Relaxed structures: AlBN2

Biaxial strain was applied to AlBN2 in the (0001) plane. Positive strain is tensile. The atoms and the rest of the lattice relaxed, so that the only stress is the imposed one.

AlBN2 (P3m1), -0.8% biaxial strain in the (0001) plane, relaxed in PBEsol (Quantum ESPRESSO):
{"group": "P3m1", "cell": {"a": 2.828, "c": 4.683}, "sites": [["Al", "1b", "1/3", "2/3", 0.4997], ["B", "1a", 0, 0, 0.0163], ["N", "1a", 0, 0, 0.3405], ["N", "1b", "1/3", "2/3", 0.9035]]}

AlBN2 (P3m1), -1.6% biaxial strain in the (0001) plane, relaxed in PBEsol (Quantum ESPRESSO):
{"group": "P3m1", "cell": {"a": 2.806, "c": 4.696}, "sites": [["Al", "1b", "1/3", "2/3", 0.5009], ["B", "1a", 0, 0, 0.0161], ["N", "1a", 0, 0, 0.3395], ["N", "1b", "1/3", "2/3", 0.9035]]}

AlBN2 (P3m1), -2.4% biaxial strain in the (0001) plane, other dimensions held, relaxed in PBEsol (Quantum ESPRESSO):
{"group": "P3m1", "cell": {"a": 2.783, "c": 4.669}, "sites": [["Al", "1b", "1/3", "2/3", 0.5018], ["B", "1a", 0, 0, 0.0155], ["N", "1a", 0, 0, 0.3391], ["N", "1b", "1/3", "2/3", 0.9036]]}
